Relaxed structures: HfPdSn

In HfPdSn, every Sn atom was replaced by Si or Pb. Each began in the structure of HfPdSn, and the atoms and the lattice relaxed within its symmetry.

HfPdSi (F-43m), relaxed in LDA (GPAW):
{"group": "F-43m", "cell": {"a": 5.962}, "sites": [["Hf", "4a", 0, 0, 0], ["Pd", "4d", 0.25, 0.25, 0.75], ["Si", "4b", 0, 0, 0.5]]}

HfPdPb (F-43m), held on the lattice of HfPdSn, relaxed in PBEsol (VASP):
{"group": "F-43m", "cell": {"a": 6.276}, "sites": [["Hf", "4a", 0, 0, 0], ["Pb", "4b", 0, 0, 0.5], ["Pd", "4d", 0.25, 0.25, 0.75]]}

HfPdPb (F-43m), held on the lattice of HfPdSn, relaxed in LDA (GPAW):
{"group": "F-43m", "cell": {"a": 6.223}, "sites": [["Hf", "4a", 0, 0, 0], ["Pb", "4b", 0, 0, 0.5], ["Pd", "4d", 0.25, 0.25, 0.75]]}

HfPdPb (F-43m), held on the lattice of HfPdSn, relaxed in r2SCAN (GPAW):
{"group": "F-43m", "cell": {"a": 6.327}, "sites": [["Hf", "4a", 0, 0, 0], ["Pb", "4b", 0, 0, 0.5], ["Pd", "4d", 0.25, 0.25, 0.75]]}
